Relaxed structures: NaLiCu2Se2

A uniaxial stress strained NaLiCu2Se2 along [001]. Positive strain is tensile. The atoms and the rest of the lattice relaxed, so that the only stress is the imposed one.

NaLiCu2Se2 (P4mm), -3% uniaxial strain along [001], relaxed in PBEsol (VASP):
{"group": "P4mm", "cell": {"a": 3.945, "c": 6.576}, "sites": [["Cu", "2c", 0, 0.5, 0.4924], ["Li", "1b", 0.5, 0.5, 0.1843], ["Na", "1a", 0, 0, 0.8394], ["Se", "1a", 0, 0, 0.262], ["Se", "1b", 0.5, 0.5, 0.7295]]}

NaLiCu2Se2 (P4mm), -1.5% uniaxial strain along [001], relaxed in PBEsol (VASP):
{"group": "P4mm", "cell": {"a": 3.928, "c": 6.677}, "sites": [["Cu", "2c", 0, 0.5, 0.4919], ["Li", "1b", 0.5, 0.5, 0.1897], ["Na", "1a", 0, 0, 0.8409], ["Se", "1a", 0, 0, 0.2607], ["Se", "1b", 0.5, 0.5, 0.7249]]}

NaLiCu2Se2 (P4mm), +1.5% uniaxial strain along [001], relaxed in PBEsol (VASP):
{"group": "P4mm", "cell": {"a": 3.901, "c": 6.881}, "sites": [["Cu", "2c", 0, 0.5, 0.4907], ["Li", "1b", 0.5, 0.5, 0.2015], ["Na", "1a", 0, 0, 0.843], ["Se", "1a", 0, 0, 0.2587], ["Se", "1b", 0.5, 0.5, 0.7154]]}

NaLiCu2Se2 (P4mm), +3% uniaxial strain along [001], relaxed in PBEsol (VASP) (doubtful):
{"group": "P4mm", "cell": {"a": 3.889, "c": 6.982}, "sites": [["Cu", "2c", 0, 0.5, 0.4899], ["Li", "1b", 0.5, 0.5, 0.2073], ["Na", "1a", 0, 0, 0.8437], ["Se", "1a", 0, 0, 0.2581], ["Se", "1b", 0.5, 0.5, 0.711]]}

NaLiCu2Se2 (P4mm), +3% uniaxial strain along [001], other dimensions held, relaxed in PBEsol (VASP):
{"group": "P4mm", "cell": {"a": 3.913, "c": 6.982}, "sites": [["Cu", "2c", 0, 0.5, 0.4897], ["Li", "1b", 0.5, 0.5, 0.2094], ["Na", "1a", 0, 0, 0.8426], ["Se", "1a", 0, 0, 0.2592], ["Se", "1b", 0.5, 0.5, 0.7093]]}
